Relaxed structures: HfPtS4

Biaxial strain was applied to HfPtS4 in the (100) plane. Positive strain is tensile. Indices refer to the conventional cell of the ordered crystal (P2/m). On the hexagonal axes of the simpler crystal in which Hf and Pt aren't told apart, (100) is of the type {0001}. The atoms and the rest of the lattice relaxed, so that the only stress is the imposed one.

HfPtS4 (P2/m), -1.2% biaxial strain in the (100) plane, relaxed in rev-vdW-DF2 (VASP):
{"group": "P2/m", "cell": {"a": 5.801, "b": 3.56, "c": 5.825, "beta": 92.14}, "sites": [["Hf", "1f", 0, 0.5, 0.5], ["Pt", "1a", 0, 0, 0], ["S", "2m", 0.2605, 0, 0.6792], ["S", "2n", 0.2449, 0.5, 0.1499]]}

HfPtS4 (P2/m), -1.2% biaxial strain in the (100) plane, relaxed in r2SCAN+rVV10 (VASP):
{"group": "P2/m", "cell": {"a": 5.86, "b": 3.55, "c": 5.862, "beta": 91.7}, "sites": [["Hf", "1f", 0, 0.5, 0.5], ["Pt", "1a", 0, 0, 0], ["S", "2m", 0.2538, 0, 0.6793], ["S", "2n", 0.2388, 0.5, 0.1489]]}

HfPtS4 (P2/m), -2.4% biaxial strain in the (100) plane, relaxed in rev-vdW-DF2 (VASP):
{"group": "P2/m", "cell": {"a": 5.754, "b": 3.516, "c": 5.861, "beta": 92.26}, "sites": [["Hf", "1e", 0.5, 0.5, 0], ["Pt", "1a", 0, 0, 0], ["S", "2m", 0.3208, 0, 0.7386], ["S", "2n", 0.1506, 0.5, 0.2466]]}

HfPtS4 (P2/m), -2.4% biaxial strain in the (100) plane, relaxed in r2SCAN+rVV10 (VASP):
{"group": "P2/m", "cell": {"a": 5.791, "b": 3.507, "c": 5.92, "beta": 91.73}, "sites": [["Hf", "1e", 0.5, 0.5, 0], ["Pt", "1a", 0, 0, 0], ["S", "2m", 0.3211, 0, 0.7452], ["S", "2n", 0.1492, 0.5, 0.2404]]}

HfPtS4 (P2/m), -3.6% biaxial strain in the (100) plane, relaxed in rev-vdW-DF2 (VASP):
{"group": "P2/m", "cell": {"a": 5.682, "b": 3.473, "c": 5.921, "beta": 92.43}, "sites": [["Hf", "1e", 0.5, 0.5, 0], ["Pt", "1a", 0, 0, 0], ["S", "2m", 0.3205, 0, 0.7377], ["S", "2n", 0.1516, 0.5, 0.2482]]}

HfPtS4 (P2/m), -3.6% biaxial strain in the (100) plane, relaxed in r2SCAN+rVV10 (VASP):
{"group": "P2/m", "cell": {"a": 5.719, "b": 3.464, "c": 5.979, "beta": 91.78}, "sites": [["Hf", "1e", 0.5, 0.5, 0], ["Pt", "1a", 0, 0, 0], ["S", "2m", 0.3215, 0, 0.7443], ["S", "2n", 0.1497, 0.5, 0.242]]}

HfPtS4 (P2/m), -3.6% biaxial strain in the (100) plane, other dimensions held, relaxed in rev-vdW-DF2 (VASP):
{"group": "P2/m", "cell": {"a": 5.683, "b": 3.473, "c": 5.739, "beta": 91.99}, "sites": [["Hf", "1e", 0.5, 0.5, 0], ["Pt", "1a", 0, 0, 0], ["S", "2m", 0.3228, 0, 0.7299], ["S", "2n", 0.1501, 0.5, 0.2546]]}

HfPtS4 (P2/m), -3.6% biaxial strain in the (100) plane, other dimensions held, relaxed in r2SCAN+rVV10 (VASP):
{"group": "P2/m", "cell": {"a": 5.72, "b": 3.464, "c": 5.799, "beta": 91.64}, "sites": [["Hf", "1e", 0.5, 0.5, 0], ["Pt", "1a", 0, 0, 0], ["S", "2m", 0.3223, 0, 0.7369], ["S", "2n", 0.1494, 0.5, 0.2482]]}
